Relaxed structures: TaNbC2

In TaNbC2, every Nb atom was replaced by Ti, V or Mo. Each began in the structure of TaNbC2, and the atoms and the lattice relaxed within its symmetry.

TaTiC2 (P4/mmm), relaxed in PBE (GPAW):
{"group": "P4/mmm", "cell": {"a": 3.123, "c": 4.409}, "sites": [["C", "1a", 0, 0, 0], ["C", "1d", 0.5, 0.5, 0.5], ["Ta", "1c", 0.5, 0.5, 0], ["Ti", "1b", 0, 0, 0.5]]}

TaTiC2 (P4/mmm), relaxed in optB88-vdW (CP2K):
{"group": "P4/mmm", "cell": {"a": 3.12, "c": 4.403}, "sites": [["C", "1a", 0, 0, 0], ["C", "1d", 0.5, 0.5, 0.5], ["Ta", "1c", 0.5, 0.5, 0], ["Ti", "1b", 0, 0, 0.5]]}

TaVC2 (P4/mmm), relaxed in PBE (GPAW):
{"group": "P4/mmm", "cell": {"a": 3.084, "c": 4.338}, "sites": [["C", "1a", 0, 0, 0], ["C", "1d", 0.5, 0.5, 0.5], ["Ta", "1c", 0.5, 0.5, 0], ["V", "1b", 0, 0, 0.5]]}

TaVC2 (P4/mmm), relaxed in optB88-vdW (CP2K):
{"group": "P4/mmm", "cell": {"a": 3.078, "c": 4.334}, "sites": [["C", "1a", 0, 0, 0], ["C", "1d", 0.5, 0.5, 0.5], ["Ta", "1c", 0.5, 0.5, 0], ["V", "1b", 0, 0, 0.5]]}

TaMoC2 (P4/mmm), unstable to distortion according to a learned potential, relaxed in optB88-vdW (CP2K):
{"group": "P4/mmm", "cell": {"a": 3.133, "c": 4.438}, "sites": [["C", "1a", 0, 0, 0], ["C", "1d", 0.5, 0.5, 0.5], ["Mo", "1b", 0, 0, 0.5], ["Ta", "1c", 0.5, 0.5, 0]]}

TaVC2 (P4/mmm), held on the lattice of TaNbC2, relaxed in PBE (GPAW):
{"group": "P4/mmm", "cell": {"a": 3.167, "c": 4.477}, "sites": [["C", "1a", 0, 0, 0], ["C", "1d", 0.5, 0.5, 0.5], ["Ta", "1c", 0.5, 0.5, 0], ["V", "1b", 0, 0, 0.5]]}

TaVC2 (P4/mmm), held on the lattice of TaNbC2, relaxed in r2SCAN (VASP):
{"group": "P4/mmm", "cell": {"a": 3.164, "c": 4.471}, "sites": [["C", "1a", 0, 0, 0], ["C", "1d", 0.5, 0.5, 0.5], ["Ta", "1c", 0.5, 0.5, 0], ["V", "1b", 0, 0, 0.5]]}

TaVC2 (P4/mmm), held on the lattice of TaNbC2, relaxed in optB88-vdW (CP2K):
{"group": "P4/mmm", "cell": {"a": 3.174, "c": 4.488}, "sites": [["C", "1a", 0, 0, 0], ["C", "1d", 0.5, 0.5, 0.5], ["Ta", "1c", 0.5, 0.5, 0], ["V", "1b", 0, 0, 0.5]]}
